Relaxed structures: PtAl

Biaxial strain was applied to PtAl in the (001) plane. Positive strain is tensile. The atoms and the rest of the lattice relaxed, so that the only stress is the imposed one.

PtAl (Pm-3m), -1.5% biaxial strain in the (001) plane, relaxed in PBE (VASP):
{"group": "P4/mmm", "cell": {"a": 3.043, "c": 3.184}, "sites": [["Al", "1a", 0, 0, 0], ["Pt", "1d", 0.5, 0.5, 0.5]]}

PtAl (Pm-3m), -0.75% biaxial strain in the (001) plane, relaxed in PBE (VASP):
{"group": "P4/mmm", "cell": {"a": 3.066, "c": 3.133}, "sites": [["Al", "1a", 0, 0, 0], ["Pt", "1d", 0.5, 0.5, 0.5]]}

PtAl (Pm-3m), +0.75% biaxial strain in the (001) plane, relaxed in PBE (VASP):
{"group": "P4/mmm", "cell": {"a": 3.113, "c": 3.053}, "sites": [["Al", "1a", 0, 0, 0], ["Pt", "1d", 0.5, 0.5, 0.5]]}

PtAl (Pm-3m), +1.5% biaxial strain in the (001) plane, relaxed in PBE (VASP):
{"group": "P4/mmm", "cell": {"a": 3.136, "c": 3.003}, "sites": [["Al", "1a", 0, 0, 0], ["Pt", "1d", 0.5, 0.5, 0.5]]}

PtAl (Pm-3m), +1.5% biaxial strain in the (001) plane, other dimensions held, relaxed in PBE (VASP):
{"group": "P4/mmm", "cell": {"a": 3.136, "c": 3.09}, "sites": [["Al", "1a", 0, 0, 0], ["Pt", "1d", 0.5, 0.5, 0.5]]}
